Relaxed structures: ZrTiSi4

The amount of As in ZrTiSi4 was varied, by putting it in place of one Si atom (next to 9 Si, 2 Ti and 3 Zr) in cells of 36, 24 and 6 atoms. In each cell the atoms and the lattice relaxed.

As substituting for Si (next to 9 Si, 2 Ti and 3 Zr) in ZrTiSi4 (F222), 4.17% As, relaxed in PBEsol (VASP):
36
Lattice="0 8.4345 0 7.3905 0 4.3623 7.3973 0 -4.3737" pbc="T T T"
Si 7.395 1.352 -4.371
Zr 7.402 4.206 -4.367
Si 7.384 7.064 -4.348
Si 3.703 0.809 -2.177
Si 8.623 0.809 -2.201
Ti 6.163 2.108 -2.189
Si 8.636 3.43 -2.182
Si 6.163 4.987 -2.189
Ti 8.634 6.325 -2.177
Si 6.163 7.668 -2.189
Si 4.932 1.352 -0.006
Si 9.859 1.427 -0.008
Si 2.465 2.856 -0.002
Si 7.397 2.862 -0.003
Si 12.32 2.862 -0.012
Zr 4.924 4.206 -0.01
Zr 9.859 4.26 -0.008
Si 7.344 5.536 -0.01
Si 12.373 5.536 -0.006
Si 2.465 5.563 -0.002
Si 4.943 7.064 -0.029
As 9.859 7.097 -0.008
Zr 2.465 8.428 -0.002
Zr 7.408 8.429 -0.005
Zr 12.31 8.429 -0.01
Si 3.767 7.662 2.122
Si 6.16 0.794 2.179
Ti 3.697 2.1 2.179
Ti 8.623 2.1 2.179
Si 6.16 3.428 2.179
Si 11.081 3.43 2.167
Si 3.708 4.991 2.169
Si 8.611 4.991 2.19
Ti 6.16 6.326 2.179
Ti 11.083 6.325 2.161
Si 8.553 7.662 2.236

As substituting for Si (next to 9 Si, 2 Ti and 3 Zr) in ZrTiSi4 (F222), 6.25% As, relaxed in PBEsol (VASP):
24
Lattice="-4.9267 4.2163 -4.3657 4.9267 4.2163 4.3657 4.9379 -4.2163 -4.3783" pbc="T T T"
Si 1.251 0.803 -6.565
As 2.472 -1.34 -4.375
Zr 0.018 -0.01 -4.378
Zr 4.926 -0.01 -4.372
Si 2.472 1.422 -4.375
Si 0.025 2.849 -4.397
Si 4.919 2.849 -4.353
Zr -2.461 4.198 -4.369
Ti 3.697 -2.111 -2.204
Si 6.179 -0.777 -2.197
Si 3.693 0.803 -2.186
Ti 1.239 2.101 -2.193
Ti 6.173 2.105 -2.18
Si -1.156 3.437 -2.238
Si 3.692 3.44 -2.188
Si 1.23 4.995 -2.17
Ti -1.233 6.318 -2.179
Si 1.162 -0.78 -2.134
Zr 7.399 0.04 -0.009
Si 0.048 1.315 0.001
Si 4.885 1.315 -0.007
Si 2.466 2.858 -0.003
Si 2.466 5.561 -0.003
Si 3.702 4.995 2.164

As substituting for Si (next to 9 Si, 2 Ti and 3 Zr) in ZrTiSi4 (F222), 25% As, relaxed in PBEsol (VASP):
6
Lattice="2.4796 -4.2645 -0.0197 -2.4796 -4.2645 0.0197 -2.4448 0 -4.366" pbc="T T T"
Si -1.222 -7.693 -2.183
Si -1.222 -5.074 -2.183
Ti -1.222 -2.163 -2.183
Si 0 -7.189 0
Zr 0 -4.245 0
As 0 -1.355 0
